Monoclinic Li6F5Cl from first principles

The starting structure is that of LiF (Fm-3m), with 1/6 of the F replaced by Cl in one ordered arrangement.

Structure relaxed by PBE in the program VASP. Also run on that structure: the hybrid HSE06 (VASP) and r2SCAN+D3(BJ) (VASP). Relaxed separately: the machine-learned potential PET-MAD-S 1.6.

Computing times, on virtual CPUs of a shared server
Method | k-points | One run
PBE (VASP) | 5×9×4 | 3.4 min on 4 CPUs
r2SCAN+D3(BJ) (VASP) | 5×9×4 | 7.3 min on 6 CPUs
HSE06 (VASP) | 3×5×2 | 5.2 min on 4 CPUs
PET-MAD-S 1.6 | n/a | under 1 s on 1 CPU
One run is the wall time to compute the 12-atom cell from scratch, at fixed geometry with those k-points, plus any analysis of its bands, orbitals and charges, which differs between methods.

Property | Method and value
Band gap (eV) | PBE gives 5.09, HSE06 gives 6.55, r2SCAN+D3(BJ) gives 5.83
Formation energy (eV/atom) | PBE gives −2.703, PET-MAD-S 1.6 gives −2.920
Volume per atom (Å³) | PBE gives 10.32, PET-MAD-S 1.6 gives 9.80
Bulk modulus (GPa) | PET-MAD-S 1.6 gives 48
Harmonic-mean electron mass (m_e) | PBE gives 0.787

In PBE the gap is direct; the valence edge is mainly Cl p; the conduction edge is mainly Li s and F s.

At 0 K, PET-MAD-S 1.6 finds no imaginary vibration in a supercell of 24 atoms.

data_Li6F5Cl
_symmetry_space_group_name_H-M 'P2/m'
_symmetry_Int_Tables_number 10
_cell_length_a 5.699
_cell_length_b 2.982
_cell_length_c 7.314
_cell_angle_alpha 90
_cell_angle_beta 94.76
_cell_angle_gamma 90
loop_
_atom_site_label
_atom_site_fract_x
_atom_site_fract_y
_atom_site_fract_z
Li1 0.2624 0 0.1657
Li2 0.5 0 0.5
Li3 0.673 0.5 0.1977
Li4 0 0.5 0.5
F1 0.1924 0 0.6333
F2 0.5 0 0
F3 0.3747 0.5 0.3232
Cl1 0 0.5 0